Relaxed structures: Hf2FePtSb2

In Hf2FePtSb2, a fraction x of the Pt atoms was replaced by Pd. Every composition used one cell of 12 atoms with 2 of these sites, and the atoms and the lattice relaxed.

Hf2FePtSb2 (I-42d), relaxed in vdW-DF3-opt2 (Quantum ESPRESSO):
{"group": "I-42d", "cell": {"a": 6.227, "c": 12.304}, "sites": [["Fe", "4a", 0, 0, 0], ["Hf", "8d", 0.2416, 0.75, 0.125], ["Pt", "4b", 0, 0, 0.5], ["Sb", "8d", 0.2288, 0.25, 0.125]]}

Hf2FePtSb2 (I-42d), relaxed in PBEsol+U (VASP):
{"group": "I-42d", "cell": {"a": 6.162, "c": 12.173}, "sites": [["Fe", "4a", 0, 0, 0], ["Hf", "8d", 0.236, 0.75, 0.125], ["Pt", "4b", 0, 0, 0.5], ["Sb", "8d", 0.2317, 0.25, 0.125]]}

Hf2FePtSb2 (I-42d), relaxed in LDA (SIESTA):
{"group": "I-42d", "cell": {"a": 6.155, "c": 12.157}, "sites": [["Fe", "4a", 0, 0, 0], ["Hf", "8d", 0.2421, 0.75, 0.125], ["Pt", "4b", 0, 0, 0.5], ["Sb", "8d", 0.2278, 0.25, 0.125]]}

Hf4Fe2PdPtSb4 (I-4), relaxed in PBEsol (our DFT code):
{"group": "I-4", "cell": {"a": 6.18, "c": 12.222}, "sites": [["Fe", "2a", 0, 0, 0], ["Fe", "2c", 0, 0.5, 0.25], ["Hf", "8g", 0.2398, 0.7494, 0.1247], ["Pd", "2d", 0, 0.5, 0.75], ["Pt", "2b", 0, 0, 0.5], ["Sb", "8g", 0.232, 0.248, 0.126]]}

Hf4Fe2PdPtSb4 (I-4), relaxed in r2SCAN (our DFT code):
{"group": "I-4", "cell": {"a": 6.216, "c": 12.294}, "sites": [["Fe", "2a", 0, 0, 0], ["Fe", "2c", 0, 0.5, 0.25], ["Hf", "8g", 0.2394, 0.7493, 0.1246], ["Pd", "2d", 0, 0.5, 0.75], ["Pt", "2b", 0, 0, 0.5], ["Sb", "8g", 0.2319, 0.248, 0.126]]}

Hf4Fe2PdPtSb4 (I-4), relaxed in vdW-DF3-opt2 (Quantum ESPRESSO):
{"group": "I-4", "cell": {"a": 6.218, "c": 12.293}, "sites": [["Fe", "2a", 0, 0, 0], ["Fe", "2c", 0, 0.5, 0.25], ["Hf", "8g", 0.2402, 0.7493, 0.1246], ["Pd", "2d", 0, 0.5, 0.75], ["Pt", "2b", 0, 0, 0.5], ["Sb", "8g", 0.2314, 0.2479, 0.1261]]}

Hf4Fe2PdPtSb4 (I-4), relaxed in PBEsol+U (VASP):
{"group": "I-4", "cell": {"a": 6.153, "c": 12.161}, "sites": [["Fe", "2a", 0, 0, 0], ["Fe", "2c", 0, 0.5, 0.25], ["Hf", "8g", 0.2345, 0.7491, 0.1246], ["Pd", "2d", 0, 0.5, 0.75], ["Pt", "2b", 0, 0, 0.5], ["Sb", "8g", 0.2344, 0.2478, 0.1261]]}

Hf4Fe2PdPtSb4 (I-4), relaxed in r2SCAN+rVV10 (our DFT code):
{"group": "I-4", "cell": {"a": 6.194, "c": 12.254}, "sites": [["Fe", "2a", 0, 0, 0], ["Fe", "2c", 0, 0.5, 0.25], ["Hf", "8g", 0.2395, 0.7494, 0.1247], ["Pd", "2d", 0, 0.5, 0.75], ["Pt", "2b", 0, 0, 0.5], ["Sb", "8g", 0.2321, 0.2481, 0.126]]}

Hf4Fe2PdPtSb4 (I-4), relaxed in LDA (SIESTA):
{"group": "I-4", "cell": {"a": 6.143, "c": 12.142}, "sites": [["Fe", "2a", 0, 0, 0], ["Fe", "2c", 0, 0.5, 0.25], ["Hf", "8g", 0.2405, 0.7492, 0.1246], ["Pd", "2d", 0, 0.5, 0.75], ["Pt", "2b", 0, 0, 0.5], ["Sb", "8g", 0.2309, 0.2475, 0.1262]]}

Hf2FePdSb2 (I-42d), relaxed in PBEsol (our DFT code):
{"group": "I-42d", "cell": {"a": 6.169, "c": 12.206}, "sites": [["Fe", "4a", 0, 0, 0], ["Hf", "8d", 0.2386, 0.75, 0.125], ["Pd", "4b", 0, 0, 0.5], ["Sb", "8d", 0.2346, 0.25, 0.125]]}

Hf2FePdSb2 (I-42d), relaxed in r2SCAN (our DFT code):
{"group": "I-42d", "cell": {"a": 6.207, "c": 12.28}, "sites": [["Fe", "4a", 0, 0, 0], ["Hf", "8d", 0.2379, 0.75, 0.125], ["Pd", "4b", 0, 0, 0.5], ["Sb", "8d", 0.2345, 0.25, 0.125]]}

Hf2FePdSb2 (I-42d), relaxed in r2SCAN+rVV10 (our DFT code):
{"group": "I-42d", "cell": {"a": 6.186, "c": 12.241}, "sites": [["Fe", "4a", 0, 0, 0], ["Hf", "8d", 0.2381, 0.75, 0.125], ["Pd", "4b", 0, 0, 0.5], ["Sb", "8d", 0.2346, 0.25, 0.125]]}

Hf2FePdSb2 (I-42d), relaxed in LDA (SIESTA):
{"group": "I-42d", "cell": {"a": 6.129, "c": 12.124}, "sites": [["Fe", "4a", 0, 0, 0], ["Hf", "8d", 0.2391, 0.75, 0.125], ["Pd", "4b", 0, 0, 0.5], ["Sb", "8d", 0.2339, 0.25, 0.125]]}
